Computed properties of CdZn3Se2Te2 (P-4m2)

This crystal was derived from CdZn3S2Te2 (P-4m2; itself made from ZnTe by substitution) by replacing S by Se.

Method
Structure relaxed by PBE in the program VASP. Also run on that structure: the hybrid HSE06@PBE (GPAW) and r2SCAN (VASP). Relaxed separately: the machine-learned potential MACE-MPA-0.

Computing times, on virtual CPUs of a shared server
Method | k-points | One run
PBE (VASP) | 6×6×2 | not given
r2SCAN (VASP) | 6×6×2 | not given
HSE06@PBE (GPAW) | 3×3×1 | 82 s on 2 CPUs
MACE-MPA-0 | n/a | under 1 s on 1 CPU
One run is the wall time to compute the 8-atom cell from scratch, at fixed geometry with those k-points, plus any analysis of its bands, orbitals and charges, which differs between methods.

Spin-orbit coupling is left out of the properties listed below, though the crystal holds Te.

Structure
The crystal is tetragonal (P-4m2). Its primitive cell in fractional coordinates:
a, b, c = 4.29, 4.29, 12.17 Å; α, β, γ = 90°, 90°, 90°
Se 0 0.5 0.1102
Se 0.5 0 0.8898
Zn 0 0 0
Zn 0.5 0.5 0.2216
Zn 0.5 0.5 0.7784
Cd 0 0 0.5
Te 0.5 0 0.3497
Te 0 0.5 0.6503

Cd has 4 Te at 2.82 Å.

Properties
Property | Method and value
Band gap (eV) | PBE gives 0.69, HSE06@PBE gives 1.50, r2SCAN gives 1.21
Formation energy (eV/atom) | PBE gives −0.545, MACE-MPA-0 gives −0.567
Volume per atom (Å³) | PBE gives 28.00, MACE-MPA-0 gives 28.27
Bulk modulus (GPa) | MACE-MPA-0 gives 46
Harmonic-mean electron mass (m_e) | PBE gives 0.067
Harmonic-mean hole mass (m_e) | PBE gives 0.17

In PBE the gap is direct; the valence edge is mainly Te p and Se p.

Stability
At 0 K, MACE-MPA-0 finds no imaginary vibration in a supercell of 32 atoms.